Relaxed structures: Zr2ZnIn

One point defect at a time was put into Zr2ZnIn: In-on-Zn antisite; In interstitial. The perfect cell has 32 atoms. Its lattice was held, and the atoms relaxed.

Zr2ZnIn (P4/mmm), relaxed in PBEsol:
{"group": "P4/mmm", "cell": {"a": 3.04, "c": 8.42}, "sites": [["In", "1d", 0.5, 0.5, 0.5], ["Zn", "1c", 0.5, 0.5, 0], ["Zr", "2g", 0, 0, 0.2258]]}

Zr2ZnIn (P4/mmm), relaxed in r2SCAN+SOC:
{"group": "P4/mmm", "cell": {"a": 3.083, "c": 8.447}, "sites": [["In", "1d", 0.5, 0.5, 0.5], ["Zn", "1c", 0.5, 0.5, 0], ["Zr", "2g", 0, 0, 0.2271]]}

A neutral In-on-Zn antisite in Zr2ZnIn (P4/mmm), 32-atom cell, relaxed in r2SCAN:
{"group": "I4/mmm", "cell": {"a": 8.715, "c": 16.929}, "sites": [["In", "2a", 0, 0, 0], ["In", "4d", 0, 0.5, 0.25], ["In", "4e", 0, 0, 0.2499], ["In", "8f", 0.25, 0.25, 0.25], ["Zn", "2b", 0, 0, 0.5], ["Zn", "4c", 0, 0.5, 0], ["Zn", "8h", 0.2498, 0.2498, 0.5], ["Zr", "16n", 0, 0.2489, 0.3863], ["Zr", "16n", 0, 0.2548, 0.1166]]}

A neutral In-on-Zn antisite in Zr2ZnIn (P4/mmm), 32-atom cell, relaxed in PBEsol:
{"group": "I4/mmm", "cell": {"a": 8.599, "c": 16.841}, "sites": [["In", "2a", 0, 0, 0], ["In", "4d", 0, 0.5, 0.25], ["In", "4e", 0, 0, 0.2499], ["In", "8f", 0.25, 0.25, 0.25], ["Zn", "2b", 0, 0, 0.5], ["Zn", "4c", 0, 0.5, 0], ["Zn", "8h", 0.2498, 0.2498, 0.5], ["Zr", "16n", 0, 0.2488, 0.3868], ["Zr", "16n", 0, 0.255, 0.116]]}

A neutral In-on-Zn antisite in Zr2ZnIn (P4/mmm), 32-atom cell, relaxed in r2SCAN+SOC:
{"group": "I4/mmm", "cell": {"a": 8.72, "c": 16.893}, "sites": [["In", "2a", 0, 0, 0], ["In", "4d", 0, 0.5, 0.25], ["In", "4e", 0, 0, 0.2498], ["In", "8f", 0.25, 0.25, 0.25], ["Zn", "2b", 0, 0, 0.5], ["Zn", "4c", 0, 0.5, 0], ["Zn", "8h", 0.2498, 0.2498, 0.5], ["Zr", "16n", 0, 0.2489, 0.386], ["Zr", "16n", 0, 0.2548, 0.1168]]}
